Relaxed structures: ZrAuGa

A uniaxial stress strained ZrAuGa along [001]. Positive strain is tensile. The atoms and the rest of the lattice relaxed, so that the only stress is the imposed one.

ZrAuGa (F-43m), relaxed in r2SCAN+rVV10 (VASP):
{"group": "F-43m", "cell": {"a": 6.248}, "sites": [["Au", "4c", 0.25, 0.25, 0.25], ["Ga", "4b", 0, 0, 0.5], ["Zr", "4a", 0, 0, 0]]}

ZrAuGa (F-43m), -0.75% uniaxial strain along [001], relaxed in r2SCAN (VASP):
{"group": "I-4m2", "cell": {"a": 4.441, "c": 6.217}, "sites": [["Au", "2d", 0, 0.5, 0.75], ["Ga", "2b", 0, 0, 0.5], ["Zr", "2a", 0, 0, 0]]}

ZrAuGa (F-43m), -0.75% uniaxial strain along [001], relaxed in PBEsol (Quantum ESPRESSO):
{"group": "I-4m2", "cell": {"a": 4.41, "c": 6.172}, "sites": [["Au", "2c", 0, 0.5, 0.25], ["Ga", "2b", 0, 0, 0.5], ["Zr", "2a", 0, 0, 0]]}

ZrAuGa (F-43m), -0.75% uniaxial strain along [001], relaxed in r2SCAN+rVV10 (VASP):
{"group": "I-4m2", "cell": {"a": 4.43, "c": 6.201}, "sites": [["Au", "2d", 0, 0.5, 0.75], ["Ga", "2b", 0, 0, 0.5], ["Zr", "2a", 0, 0, 0]]}

ZrAuGa (F-43m), +0.75% uniaxial strain along [001], relaxed in r2SCAN (VASP):
{"group": "I-4m2", "cell": {"a": 4.417, "c": 6.311}, "sites": [["Au", "2d", 0, 0.5, 0.75], ["Ga", "2b", 0, 0, 0.5], ["Zr", "2a", 0, 0, 0]]}

ZrAuGa (F-43m), +0.75% uniaxial strain along [001], relaxed in PBEsol (Quantum ESPRESSO):
{"group": "I-4m2", "cell": {"a": 4.385, "c": 6.266}, "sites": [["Au", "2d", 0, 0.5, 0.75], ["Ga", "2b", 0, 0, 0.5], ["Zr", "2a", 0, 0, 0]]}

ZrAuGa (F-43m), +0.75% uniaxial strain along [001], relaxed in r2SCAN+rVV10 (VASP):
{"group": "I-4m2", "cell": {"a": 4.406, "c": 6.295}, "sites": [["Au", "2d", 0, 0.5, 0.75], ["Ga", "2b", 0, 0, 0.5], ["Zr", "2a", 0, 0, 0]]}

ZrAuGa (F-43m), +1.5% uniaxial strain along [001], relaxed in r2SCAN (VASP):
{"group": "I-4m2", "cell": {"a": 4.405, "c": 6.358}, "sites": [["Au", "2d", 0, 0.5, 0.75], ["Ga", "2b", 0, 0, 0.5], ["Zr", "2a", 0, 0, 0]]}

ZrAuGa (F-43m), +1.5% uniaxial strain along [001], relaxed in PBEsol (Quantum ESPRESSO):
{"group": "I-4m2", "cell": {"a": 4.373, "c": 6.312}, "sites": [["Au", "2d", 0, 0.5, 0.75], ["Ga", "2b", 0, 0, 0.5], ["Zr", "2a", 0, 0, 0]]}

ZrAuGa (F-43m), +1.5% uniaxial strain along [001], relaxed in r2SCAN+rVV10 (VASP):
{"group": "I-4m2", "cell": {"a": 4.394, "c": 6.342}, "sites": [["Au", "2d", 0, 0.5, 0.75], ["Ga", "2b", 0, 0, 0.5], ["Zr", "2a", 0, 0, 0]]}

ZrAuGa (F-43m), +1.5% uniaxial strain along [001], other dimensions held, relaxed in r2SCAN (VASP):
{"group": "I-4m2", "cell": {"a": 4.429, "c": 6.358}, "sites": [["Au", "2d", 0, 0.5, 0.75], ["Ga", "2b", 0, 0, 0.5], ["Zr", "2a", 0, 0, 0]]}

ZrAuGa (F-43m), +1.5% uniaxial strain along [001], other dimensions held, relaxed in PBEsol (Quantum ESPRESSO):
{"group": "I-4m2", "cell": {"a": 4.397, "c": 6.312}, "sites": [["Au", "2d", 0, 0.5, 0.75], ["Ga", "2b", 0, 0, 0.5], ["Zr", "2a", 0, 0, 0]]}

ZrAuGa (F-43m), +1.5% uniaxial strain along [001], other dimensions held, relaxed in r2SCAN+rVV10 (VASP):
{"group": "I-4m2", "cell": {"a": 4.418, "c": 6.342}, "sites": [["Au", "2d", 0, 0.5, 0.75], ["Ga", "2b", 0, 0, 0.5], ["Zr", "2a", 0, 0, 0]]}
